Relaxed structures: Sr6ZnIn

One point defect at a time was put into Sr6ZnIn: Sr vacancy (12-fold site); Sr-on-In antisite; H interstitial. The perfect cell has 32 atoms. Its lattice was held, and the atoms relaxed.

Sr6ZnIn (C2/m), relaxed in r2SCAN:
{"group": "C2/m", "cell": {"a": 8.182, "b": 8.182, "c": 11.198, "beta": 111.43}, "sites": [["In", "2b", 0, 0.5, 0], ["Sr", "4i", 0.2484, 0.5, 0.4966], ["Sr", "8j", 0.159, 0.25, 0.8178], ["Zn", "2a", 0, 0, 0]]}

A neutral Sr vacancy (12-fold site) in Sr6ZnIn (C2/m), 32-atom cell, relaxed in r2SCAN:
31
Lattice="-2.8926 -2.8926 10.4236 11.5705 0 0 0 11.5705 0" pbc="T T T"
Zn 0.004 0.004 0.042
In 8.686 2.889 0.014
In 2.889 8.686 0.014
In 8.687 8.687 0.086
Sr 5.772 2.887 1.808
Sr 2.887 5.772 1.808
Sr 2.902 0.015 1.924
Sr 0.015 2.902 1.924
Sr 8.677 5.777 1.87
Sr 5.777 8.677 1.87
Sr 8.667 0.009 1.983
Sr 0.009 8.667 1.983
Sr 0.011 0.011 5.239
Sr 5.777 0 5.242
Sr 3.125 3.125 5.184
Sr 8.446 3.115 5.184
Sr 0 5.777 5.242
Sr 3.115 8.446 5.184
Sr 8.458 8.458 5.188
Sr 2.913 -0.001 8.448
Sr -0.001 2.913 8.448
Sr 8.659 -0.006 8.483
Sr -0.006 8.659 8.483
Sr 5.787 2.904 8.568
Sr 2.904 5.787 8.568
Sr 8.667 5.792 8.605
Sr 5.792 8.667 8.605
In -0.002 -0.002 10.344
Zn 2.879 2.879 10.344
Zn 2.883 -2.89 10.418
Zn -2.89 2.883 10.418

A neutral Sr vacancy (12-fold site) in Sr6ZnIn (C2/m), 32-atom cell, relaxed in PBEsol:
31
Lattice="-2.8394 -2.8394 10.1673 11.3574 0 0 0 11.3574 0" pbc="T T T"
Zn 0.004 0.004 0.034
In 8.526 2.836 0.004
In 2.836 8.526 0.004
In 8.526 8.526 0.088
Sr 5.667 2.839 1.804
Sr 2.839 5.667 1.804
Sr 2.849 0.013 1.907
Sr 0.013 2.849 1.907
Sr 8.514 5.666 1.852
Sr 5.666 8.514 1.852
Sr 8.507 0.013 1.954
Sr 0.013 8.507 1.954
Sr 8.329 8.329 5.05
Sr 0.007 0.007 5.115
Sr 5.674 0 5.12
Sr 3.037 3.037 5.053
Sr 8.32 3.031 5.056
Sr 0 5.674 5.12
Sr 3.031 8.32 5.056
Sr 2.856 -0.005 8.222
Sr 8.503 -0.008 8.248
Sr -0.005 2.856 8.222
Sr -0.008 8.503 8.248
Sr 5.683 2.856 8.322
Sr 2.856 5.683 8.322
Sr 8.502 5.687 8.351
Sr 5.687 8.502 8.351
In -0.004 -0.004 10.107
Zn 2.83 2.83 10.098
Zn 2.831 -2.837 10.162
Zn -2.837 2.831 10.162

A neutral Sr-on-In antisite in Sr6ZnIn (C2/m), 32-atom cell, relaxed in r2SCAN:
{"group": "C2/m", "cell": {"a": 16.363, "b": 16.363, "c": 11.198, "beta": 111.43}, "sites": [["In", "2b", 0, 0.5, 0], ["In", "4e", 0.25, 0.25, 0], ["Sr", "2a", 0, 0, 0], ["Sr", "4i", 0.1222, 0.5, 0.4939], ["Sr", "4i", 0.1228, 0, 0.4874], ["Sr", "8j", 0.0795, 0.3763, 0.8215], ["Sr", "8j", 0.0852, 0.1335, 0.8024], ["Sr", "8j", 0.1238, 0.2512, 0.496], ["Sr", "8j", 0.1693, 0.3764, 0.181], ["Sr", "8j", 0.1835, 0.1333, 0.1955], ["Zn", "4g", 0, 0.234, 0], ["Zn", "4i", 0.2346, 0, 0.9972]]}

A neutral Sr-on-In antisite in Sr6ZnIn (C2/m), 32-atom cell, relaxed in PBEsol:
{"group": "C2/m", "cell": {"a": 16.062, "b": 16.062, "c": 10.931, "beta": 111.55}, "sites": [["In", "2b", 0, 0.5, 0], ["In", "4e", 0.25, 0.25, 0], ["Sr", "2a", 0, 0, 0], ["Sr", "4i", 0.122, 0.5, 0.4933], ["Sr", "4i", 0.1234, 0, 0.4886], ["Sr", "8j", 0.079, 0.3762, 0.818], ["Sr", "8j", 0.0837, 0.1327, 0.8004], ["Sr", "8j", 0.1242, 0.2514, 0.4974], ["Sr", "8j", 0.1702, 0.376, 0.184], ["Sr", "8j", 0.1832, 0.1325, 0.198], ["Zn", "4g", 0, 0.2361, 0], ["Zn", "4i", 0.2367, 0, 0.998]]}

A neutral H interstitial in Sr6ZnIn (C2/m), 32-atom cell, relaxed in r2SCAN:
33
Lattice="-2.8926 -2.8926 10.4236 11.5705 0 0 0 11.5705 0" pbc="T T T"
Sr 8.664 -0.016 1.826
Sr 5.78 8.678 1.83
Sr 2.877 -0.026 1.873
Sr -0.014 2.875 1.866
Sr 5.775 2.915 1.872
Sr 2.891 5.792 1.87
Sr 8.665 5.768 1.867
Sr 0.024 8.655 1.868
Sr 2.872 2.886 5.129
Sr 8.661 2.892 5.145
Sr 8.674 8.684 5.101
Sr 0.018 -0.037 5.213
Sr 5.781 0.013 5.176
Sr -0.026 5.776 5.205
Sr 5.707 5.855 5.331
Sr 2.981 8.578 5.278
H 4.335 7.235 6.822
Sr 2.958 5.858 8.4
Sr 5.709 8.608 8.4
Sr 2.874 0.024 8.503
Sr 8.66 -0.025 8.485
Sr 0.002 2.885 8.486
Sr 5.794 2.865 8.498
Sr 8.688 5.766 8.497
Sr -0.038 8.688 8.503
Zn 2.885 2.926 10.345
In 0.024 5.775 10.34
Zn 2.843 -2.847 10.402
In -0.008 -0.01 10.411
In 5.775 -0.031 10.374
Zn 8.669 2.878 10.401
In 5.812 5.75 10.391
Zn 8.642 8.658 10.379

A neutral H interstitial in Sr6ZnIn (C2/m), 32-atom cell, relaxed in PBEsol:
33
Lattice="-2.8394 -2.8394 10.1673 11.3574 0 0 0 11.3574 0" pbc="T T T"
Sr 8.506 -0.014 1.819
Sr -0.014 2.824 1.848
Sr 2.835 5.683 1.849
Sr 8.507 5.662 1.848
Sr 0.021 8.499 1.849
Sr 5.672 8.518 1.819
Sr 2.824 -0.024 1.854
Sr 5.669 2.856 1.852
Sr 2.822 2.832 4.997
Sr 8.502 2.838 5.012
Sr 8.514 8.52 4.973
Sr 0.013 -0.03 5.09
Sr 5.673 0.009 5.061
Sr -0.023 5.671 5.086
Sr 2.917 8.43 5.127
Sr 5.607 5.742 5.183
H 4.252 7.103 6.646
Sr 8.505 -0.02 8.249
Sr -0.001 2.829 8.25
Sr 2.898 5.739 8.178
Sr 5.614 8.456 8.177
Sr 2.822 0.02 8.262
Sr 5.685 2.816 8.257
Sr 8.524 5.663 8.256
Sr -0.035 8.527 8.261
Zn 2.796 -2.801 10.147
In 5.668 -0.027 10.119
Zn 8.51 2.826 10.145
Zn 2.833 2.862 10.099
In 5.702 5.648 10.14
In 0.019 5.669 10.087
Zn 8.49 8.5 10.126
In -0.007 -0.011 10.153
